Relaxed structures: In2AlN3

Films of In2AlN3 with (100) faces were cut to different thicknesses. Each has the bulk's composition, and bare surfaces. Indices refer to the conventional cell of the ordered crystal (Cmc21). The in-plane lattice was held at the bulk's, and all atoms relaxed.

In2AlN3 (Cmc21), relaxed in PBE (Quantum ESPRESSO):
{"group": "Cmc2_1", "cell": {"a": 10.281, "b": 5.918, "c": 5.496}, "sites": [["Al", "4a", 0, 0.341, 0.4892], ["In", "8b", 0.162, 0.1734, 0.9873], ["N", "4a", 0, 0.3677, 0.8379], ["N", "8b", 0.1513, 0.1816, 0.3851]]}

The (100) surface of In2AlN3 (Cmc21), 5.1 Å film, relaxed in PBE (Quantum ESPRESSO):
12
Lattice="5.9175 0 0 0 5.496 0 0 0 16.3322" pbc="T T F"
In 2.049 0.007 6.617
N 1.862 2.089 6.555
In 3.868 2.755 6.617
N 4.055 4.837 6.555
N 5.133 1.813 8.166
Al 0.955 2.633 8.166
N 0.785 4.561 8.166
Al 4.963 5.381 8.166
In 2.049 0.007 9.715
In 3.868 2.755 9.715
N 1.862 2.089 9.777
N 4.055 4.837 9.777

The (100) surface of In2AlN3 (Cmc21), 10.3 Å film, relaxed in PBE (Quantum ESPRESSO):
24
Lattice="5.9175 0 0 0 5.496 0 0 0 21.4788" pbc="T T F"
N 1.877 2.098 6.568
N 4.041 4.846 6.568
In 2.054 0.026 6.659
In 3.864 2.774 6.659
N 5.138 1.835 8.146
Al 0.945 2.665 8.112
N 0.779 4.583 8.146
Al 4.972 5.413 8.112
N 1.877 2.105 9.716
N 4.041 4.853 9.716
In 3.99 2.658 9.848
In 1.928 5.406 9.848
In 1.031 2.658 11.631
In 4.887 5.406 11.631
N 4.836 2.105 11.763
N 1.082 4.853 11.763
N 2.179 1.835 13.333
N 3.738 4.583 13.333
Al 3.904 2.665 13.367
Al 2.013 5.413 13.367
In 5.012 0.026 14.82
In 0.905 2.774 14.82
N 4.835 2.098 14.911
N 1.082 4.846 14.911

The (100) surface of In2AlN3 (Cmc21), 15.4 Å film, relaxed in PBE (Quantum ESPRESSO):
36
Lattice="5.9175 0 0 0 5.496 0 0 0 26.6254" pbc="T T F"
N 1.877 2.102 6.569
N 4.041 4.85 6.569
In 2.053 0.03 6.658
In 3.864 2.778 6.658
N 5.138 1.84 8.148
Al 0.947 2.669 8.114
N 0.779 4.588 8.148
Al 4.971 5.417 8.114
N 1.875 2.112 9.72
N 4.042 4.86 9.72
In 3.987 2.666 9.845
In 1.93 5.414 9.845
In 1.029 2.666 11.643
In 4.889 5.414 11.643
N 4.844 2.107 11.758
N 1.074 4.855 11.758
N 2.176 1.848 13.313
Al 3.898 2.681 13.313
N 3.742 4.596 13.313
Al 2.02 5.428 13.313
N 4.844 2.107 14.867
N 1.074 4.855 14.867
In 1.029 2.666 14.983
In 4.889 5.414 14.983
In 3.987 2.666 16.781
In 1.93 5.414 16.781
N 1.875 2.112 16.906
N 4.042 4.86 16.906
N 5.138 1.84 18.478
Al 0.947 2.669 18.511
N 0.779 4.588 18.478
Al 4.971 5.417 18.511
In 2.053 0.03 19.967
In 3.864 2.778 19.967
N 1.877 2.102 20.057
N 4.041 4.85 20.057
